Relaxed structures: MgScPt

Films of MgScPt with (10-10) faces were cut to different thicknesses. Each has the bulk's composition, and bare surfaces. Indices refer to the conventional cell of the ordered crystal (P-62m). The in-plane lattice was held at the bulk's, and all atoms relaxed.

MgScPt (P-62m), relaxed in PBEsol:
{"group": "P-62m", "cell": {"a": 7.062, "c": 3.869}, "sites": [["Mg", "3g", 0, 0.2533, 0.5], ["Pt", "1a", 0, 0, 0], ["Pt", "2d", "1/3", "2/3", 0.5], ["Sc", "3f", 0, 0.593, 0]]}

The (10-10) surface of MgScPt (P-62m), 6.1 Å film, relaxed in r2SCAN:
9
Lattice="7.0598 0 0 0 3.9377 0 0 0 17.9945" pbc="T T F"
Sc 5.245 0 6.724
Pt 6.962 1.969 7.108
Mg 2.577 1.969 7.316
Sc 0.59 0 8.997
Pt 3.483 0 8.997
Mg 5.187 1.969 8.997
Mg 2.577 1.969 10.678
Pt 6.962 1.969 10.886
Sc 5.245 0 11.271

The (10-10) surface of MgScPt (P-62m), 6.1 Å film, relaxed in PBEsol:
9
Lattice="7.0615 0 0 0 3.8691 0 0 0 17.9945" pbc="T T F"
Sc 5.242 0 6.731
Pt 6.969 1.935 7.111
Mg 2.578 1.935 7.292
Sc 0.592 0 8.997
Pt 3.474 0 8.997
Mg 5.196 1.935 8.997
Mg 2.578 1.935 10.703
Pt 6.969 1.935 10.883
Sc 5.242 0 11.263

The (10-10) surface of MgScPt (P-62m), 12.3 Å film, relaxed in r2SCAN:
18
Lattice="7.0598 0 0 0 3.9377 0 0 0 24.1273" pbc="T T F"
Sc 5.317 0 6.757
Mg 2.593 1.969 7.245
Pt 7 1.969 7.221
Pt 3.504 0 8.848
Sc 0.6 0 9.076
Mg 5.238 1.969 9.12
Mg 2.6 1.969 10.455
Pt 7.04 1.969 11.129
Sc 4.936 0 11.5
Sc 1.406 0 12.628
Pt 3.511 1.969 12.999
Mg 6.13 1.969 13.672
Mg 1.708 1.969 15.008
Sc 4.13 0 15.051
Pt 7.034 0 15.28
Pt 3.47 1.969 16.906
Mg 6.123 1.969 16.883
Sc 1.787 0 17.371

The (10-10) surface of MgScPt (P-62m), 12.3 Å film, relaxed in PBEsol:
18
Lattice="7.0615 0 0 0 3.8691 0 0 0 24.1273" pbc="T T F"
Sc 5.312 0 6.77
Mg 2.588 1.935 7.203
Pt 7.005 1.935 7.227
Pt 3.497 0 8.831
Sc 0.604 0 9.075
Mg 5.246 1.935 9.132
Mg 2.604 1.935 10.46
Pt 7.044 1.935 11.126
Sc 4.94 0 11.508
Sc 1.409 0 12.619
Pt 3.513 1.935 13.001
Mg 6.134 1.935 13.667
Mg 1.715 1.935 14.995
Sc 4.135 0 15.052
Pt 7.028 0 15.296
Pt 3.474 1.935 16.901
Mg 6.118 1.935 16.924
Sc 1.781 0 17.358

The (10-10) surface of MgScPt (P-62m), 18.4 Å film, relaxed in r2SCAN:
27
Lattice="7.0598 0 0 0 3.9377 0 0 0 30.2601" pbc="T T F"
Sc 5.338 0 6.743
Mg 2.606 1.969 7.228
Pt 7.014 1.969 7.214
Pt 3.52 0 8.837
Sc 0.619 0 9.073
Mg 5.247 1.969 9.111
Mg 2.624 1.969 10.457
Pt 0.001 1.969 11.082
Sc 4.935 0 11.504
Sc 1.429 0 12.645
Pt 3.49 1.969 13.023
Mg 6.132 1.969 13.598
Sc 4.135 0 15.13
Pt 7.03 0 15.13
Mg 1.766 1.969 15.13
Mg 6.132 1.969 16.662
Pt 3.49 1.969 17.237
Sc 1.429 0 17.615
Sc 4.935 0 18.756
Pt 0.001 1.969 19.178
Mg 2.624 1.969 19.803
Mg 5.247 1.969 21.15
Sc 0.619 0 21.187
Pt 3.52 0 21.423
Mg 2.606 1.969 23.032
Pt 7.014 1.969 23.046
Sc 5.338 0 23.517

The (10-10) surface of MgScPt (P-62m), 18.4 Å film, relaxed in PBEsol:
27
Lattice="7.0615 0 0 0 3.8691 0 0 0 30.2601" pbc="T T F"
Sc 5.333 0 6.756
Mg 2.6 1.935 7.182
Pt 7.019 1.935 7.22
Pt 3.512 0 8.818
Sc 0.626 0 9.067
Mg 5.256 1.935 9.122
Mg 2.628 1.935 10.463
Pt 0.006 1.935 11.083
Sc 4.938 0 11.511
Sc 1.425 0 12.641
Pt 3.487 1.935 13.028
Mg 6.127 1.935 13.588
Sc 4.142 0 15.13
Pt 7.029 0 15.13
Mg 1.775 1.935 15.13
Mg 6.127 1.935 16.672
Pt 3.487 1.935 17.232
Sc 1.425 0 17.619
Sc 4.938 0 18.75
Pt 0.006 1.935 19.177
Mg 2.628 1.935 19.798
Mg 5.256 1.935 21.138
Sc 0.626 0 21.193
Pt 3.512 0 21.443
Pt 7.019 1.935 23.04
Mg 2.6 1.935 23.078
Sc 5.333 0 23.504
